Crystal record: TaSi7C8 (R3m)

TaSi7C8 was modelled from SnSi7C8 (R3m; itself made from SiC by substitution) by replacing Sn by Ta.

VASP relaxed the cell in PBE, with PBE PAW potentials (C, Si, Ta_pv), a 520 eV cutoff, Gaussian smearing of 0.1 eV. A copy was also relaxed with the machine-learned potential PET-OMat-S.

Computing times, on virtual CPUs of a shared server
Method | k-points | One run
PBE (VASP) | 12×12×12 | 3.6 min on 8 CPUs
PET-OMat-S | n/a | under 1 s on 1 CPU
One run is the wall time to compute the 16-atom cell from scratch, at fixed geometry with those k-points, plus any analysis of its bands, orbitals and charges, which differs between methods.

The density of states is a broadened average over interpolated bands, and can be 20% or more from the value at the Fermi level itself. The orbitals' densities at the program's own Fermi level add up to more than the PBE density of states. Two such values in three are over 10% too low, and some by half. The formation energy's elemental references include diamond-cubic C.

Trigonal, R3m (No. 160, hexagonal axes), with a = 3.130 Å, c = 62.257 Å
C 3a (0, 0, 0.0307), 3a (0, 0, 0.5352), 3a (0, 0, 0.9090), 3a (0, 0, 0.2828), 3a (0, 0, 0.1519), 3a (0, 0, 0.6567), 3a (0, 0, 0.7378), 3a (0, 0, 0.4451)
Si 3a (0, 0, 0.1217), 3a (0, 0, 0.6260), 3a (0, 0, 0.4143), 3a (0, 0, 0.9999), 3a (0, 0, 0.7071), 3a (0, 0, 0.2521), 3a (0, 0, 0.8782)
Ta 3a (0, 0, 0.5005)

Formation energy (eV/atom): PBE gives −0.156, PET-OMat-S gives −0.165
Volume per atom (Å³): PBE gives 11.01, PET-OMat-S gives 10.95
Bulk modulus (GPa): PET-OMat-S gives 204
Density of states within 0.4 eV of E_F (states/eV per atom): PBE gives 0.17

It has no band gap in PBE.

At 0 K, PET-OMat-S finds no imaginary vibration in a supercell of 64 atoms.